Relaxed structures: Gd2V2O7

One point defect at a time was put into Gd2V2O7: V vacancy (4-fold site); Gd vacancy (site 1 of 2); Gd vacancy (site 2 of 2). The perfect cell has 44 atoms. Its lattice was held, and the atoms relaxed.

Gd2V2O7 (P-1), spin-polarized, not the ground state, relaxed in PBEsol:
{"group": "P-1", "cell": {"a": 6.698, "b": 6.794, "c": 6.885, "alpha": 86.01, "beta": 63.89, "gamma": 84.46}, "sites": [["Gd", "2i", 0.2185, 0.4101, 0.2259], ["Gd", "2i", 0.244, 0.8464, 0.8306], ["O", "2i", 0.0175, 0.882, 0.6384], ["O", "2i", 0.1388, 0.1826, 0.9311], ["O", "2i", 0.156, 0.4574, 0.5865], ["O", "2i", 0.2321, 0.7566, 0.1739], ["O", "2i", 0.3798, 0.5139, 0.8535], ["O", "2i", 0.4055, 0.1284, 0.2307], ["O", "2i", 0.4423, 0.8056, 0.4515], ["V", "2i", 0.2253, 0.9258, 0.3489], ["V", "2i", 0.3125, 0.3368, 0.712]]}

A neutral V vacancy (4-fold site) in Gd2V2O7 (P-1), 44-atom cell, spin-polarized, not the ground state, relaxed in PBEsol:
43
Lattice="-3.5806 0.3075 6.2263 5.9765 -6.8206 0.0103 7.4176 6.6894 -0.1939" pbc="T T T"
O 6.646 5.357 0.275
O 5.944 -1.083 0.51
O 4.538 -3.474 0.748
O 4.86 3.337 0.734
Gd 8.923 2.622 0.898
O 8.639 -1.543 0.956
Gd 4.94 -5.767 1.102
O 1.826 -1.59 1.195
Gd 5.72 1.149 1.194
O 3.481 0.866 1.304
O 10.178 0.866 1.299
Gd 2.47 2.877 1.33
V 5.899 4.453 1.536
V 5.315 -2.19 1.648
V 9.253 -0.484 2.092
V 2.526 -0.388 2.14
O 1.031 0.911 2.172
O 7.763 0.677 2.314
O 7.104 3.471 2.276
O 6.584 -2.909 2.53
O 5.081 5.617 2.519
O 4.232 -1.319 2.653
O 3.182 3.334 3.203
O 4.833 -5.202 3.463
O 2.341 -3.728 3.532
O 5.59 1 3.553
O 8.866 -0.75 3.892
O 2.228 -0.407 3.976
V 7.149 0.442 4.025
V 0.657 0.719 4
V 3.683 -4.289 4.419
O -0.291 -0.675 4.608
Gd 1.777 4.022 4.553
Gd 0.457 -2.78 4.703
O 6.502 -0.916 4.891
Gd 4.98 5.79 4.95
Gd 4.252 -0.335 5.096
O 7.803 1.618 5.064
O 1.145 1.861 5.121
O 4.405 -2.976 5.227
O 5.817 3.798 5.16
O 3.167 -5.35 5.691
O 3.87 1.643 6.052

A neutral Gd vacancy (site 1 of 2) in Gd2V2O7 (P-1), 44-atom cell, spin-polarized, not the ground state, relaxed in PBEsol:
43
Lattice="-3.5806 0.3075 6.2263 5.9765 -6.8206 0.0103 7.4176 6.6894 -0.1939" pbc="T T T"
O 5.758 -1.339 0.315
O 6.57 5.509 0.269
O 5.313 3.25 0.708
O 8.559 -1.522 0.91
Gd 5.599 1.045 0.915
Gd 4.97 -5.734 0.995
O 4.28 -3.509 0.96
O 1.973 -1.639 1.011
O 10.21 0.868 1.252
O 3.424 0.84 1.351
Gd 9.233 2.818 1.395
V 6.053 4.523 1.623
V 5.255 -2.257 1.728
V 9.184 -0.459 1.985
V 2.464 -0.337 2.052
O 7.74 0.903 2.071
O 0.851 0.586 2.16
O 7.392 3.843 2.501
O 4.915 5.502 2.518
O 6.511 -2.909 2.593
O 4.257 -1.246 2.698
O 5.524 1.509 3.262
O 4.828 -5.263 3.368
O 2.589 -3.501 3.764
O 8.652 -0.663 3.779
O 2.023 -0.643 3.895
V 7.234 0.655 3.877
V 0.526 0.61 3.976
O 3.481 3.641 4.171
V 3.894 -4.382 4.513
V 4.633 2.409 4.501
Gd 7.321 -2.62 4.717
O -0.502 -0.683 4.691
O 6.254 -0.653 4.657
Gd 0.682 -2.516 4.888
O 7.939 1.812 4.897
Gd 4.731 5.635 4.924
Gd 4.083 -0.974 5.044
O 1.194 1.836 4.963
O 4.894 -3.158 5.168
O 5.806 3.487 5.3
O 3.208 -5.508 5.614
O 3.891 1.273 5.595

A neutral Gd vacancy (site 2 of 2) in Gd2V2O7 (P-1), 44-atom cell, spin-polarized, not the ground state, relaxed in PBEsol:
43
Lattice="-3.5806 0.3075 6.2263 5.9765 -6.8206 0.0103 7.4176 6.6894 -0.1939" pbc="T T T"
O 5.852 -1.342 0.344
O 6.429 5.408 0.267
O 4.951 3.235 0.814
O 4.248 -3.516 0.93
O 8.607 -1.649 0.95
Gd 5.615 0.961 0.927
Gd 4.991 -5.793 1.046
O 2.029 -1.693 1.183
Gd 9.141 2.763 1.25
O 3.452 0.914 1.331
O 10.219 0.86 1.312
Gd 2.413 2.828 1.285
V 5.931 4.475 1.589
V 5.273 -2.288 1.724
V 9.237 -0.496 2.024
V 2.52 -0.445 2.129
O 7.753 0.834 2.059
O 0.992 0.762 2.235
O 7.288 3.755 2.431
O 6.627 -3.041 2.524
O 4.945 5.482 2.509
O 4.295 -1.18 2.683
O 5.541 1.377 3.31
O 4.8 -5.289 3.47
O 3.285 3.179 3.515
O 2.543 -3.483 3.66
O 8.564 -0.789 3.699
O 2.075 -0.607 3.949
V 7.29 0.579 3.879
V 0.516 0.614 4.056
V 4.6 2.424 4.346
V 3.858 -4.236 4.486
Gd 7.449 -2.594 4.705
O 6.305 -0.689 4.731
Gd 0.596 -2.582 4.845
O -0.361 -0.636 4.774
O 7.996 1.72 4.924
Gd 4.138 -0.837 5.04
O 4.969 -3.027 5.128
O 1.198 1.857 5.057
O 5.708 3.453 5.167
O 3.93 1.461 5.639
O 3.267 -4.738 6.035
